Computed properties of Ga2AlInAs2Bi2 (Pm)

This crystal was modelled from GaAlAsSb (R3m; itself made from AlAs by substitution) by making a 1 + 1 superlattice of Al and In (10-10) planes, then replacing Sb by Bi.

The geometry is from PBEsol (our DFT code, 420 eV cutoff) under symmetry constraints. Values from the machine-learned potential PET-MAD-S 1.6 follow a separate relaxation.

Computing times, on virtual CPUs of a shared Intel Xeon (Granite Rapids) server
Method | k-points | One run
PBEsol (our DFT code) | 6×4×4 | 2.6 min on 1 CPU
r2SCAN (VASP) | 6×4×4 | not given
HSE06 (VASP) | 3×2×2 | not given
PET-MAD-S 1.6 | n/a | under 1 s on 1 CPU
One run is the wall time to compute the 8-atom cell from scratch, at fixed geometry with those k-points, plus any analysis of its bands, orbitals and charges, which differs between methods.

The crystal is monoclinic, Pm (No. 6), with a = 7.452 Å, b = 4.313 Å, c = 7.489 Å, β = 109.3°. Its sites are In 1a (0.005, 0, 0.017); Al 1b (0.508, 1/2, 0.024); Ga 1a (0.491, 0, 0.477), 1b (0.995, 1/2, 0.479); As 1a (0.388, 0, 0.128), 1b (0.865, 1/2, 0.133); Bi 1a (0.870, 0, 0.613), 1b (0.377, 1/2, 0.628).

Method | Formation energy (eV/atom) | Volume per atom (Å³) | Bulk modulus (GPa)
PBEsol | −0.083 | 28.39 | 51
PET-MAD-S 1.6 | −0.215 | 28.67 | 50

It has no band gap in PBEsol.

At 0 K, PBEsol finds no imaginary vibration at the zone centre, though local-orbital PBE+D3 in the program CP2K finds it unstable, with imaginary vibration at the zone centre (down to 42i cm⁻¹).